Trigonal KIrF6 from first principles

The starting structure is a calculated one from the Materials Cloud three-dimensional crystals database, as copied in the data set Massive Atomic Diversity.

Method
We optimised the atoms and lattice with plane-wave HSE06 in our DFT code, keeping the symmetry. We then ran r2SCAN+SOC (VASP) on the result. For comparison we relaxed it with r2SCAN (our DFT code) and the machine-learned potential SevenNet-0.

Computing times, on virtual CPUs of a shared AMD EPYC server
Method | k-points | One run
HSE06 (our DFT code) | 5×5×5 | 77 s on 2 CPUs
r2SCAN (our DFT code) | 5×5×5 | 30 s on 1 CPU
r2SCAN+SOC (VASP) | 5×5×5 | not given
r2SCAN+rVV10 (our DFT code) | 5×5×5 | 19 s on 1 CPU
mBEEF (VASP) | 5×5×5 | not given
HISS (our DFT code) | 3×3×3 | 46 s on 1 CPU
SevenNet-0 | n/a | under 1 s on 1 CPU
One run is the wall time to compute the 8-atom cell from scratch, at fixed geometry with those k-points, plus any analysis of its bands, orbitals and charges, which differs between methods. Semilocal runs correct the energies, forces and stresses of HISS (our DFT code) for a coarse k-mesh, and a single run's time leaves them out.

Bulk KIrF6 was computed with parallel spins. At its relaxed geometry under PBEsol, the lower of two antiparallel starts ends within 15 meV per magnetic atom, so the true order is left open.

Structure
The crystal is trigonal, R-3m (No. 166, hexagonal axes), with a = 7.704 Å, c = 7.530 Å. Its sites are F 18h (0.2188, 0.4377, 0.022); K 3a (0, 0, 0); Ir 3b (0, 0, 1/2). Ir has 6 F at 1.88 Å.

Properties
Property | HSE06 | r2SCAN | r2SCAN+SOC | SevenNet-0
Band gap (eV) | 1.88 | 0.34 | 0.00 | n/a
Formation energy (eV/atom) | −2.019 | −2.133 | n/a | −1.906
Spin moment per atom (μB) | 0.25 | 0.25 | 0.23 | n/a
Volume per atom (Å³) | 16.13 | 15.02 | n/a | 16.11
Bulk modulus (GPa) | n/a | n/a | n/a | 17
Shear modulus (GPa) | n/a | n/a | n/a | 3

The hybrid HISS in our DFT code disagrees on the band gap, giving 2.95 eV.

Experiment
A sample of this composition has been made, with a cell that fits R-3 (quoted by Mazej et al., 2007).

Stability
At 0 K, PBEsol in our DFT code finds a vibration that is very soft or unstable, though PBEsol in the program GPAW finds no imaginary vibration at the zone centre.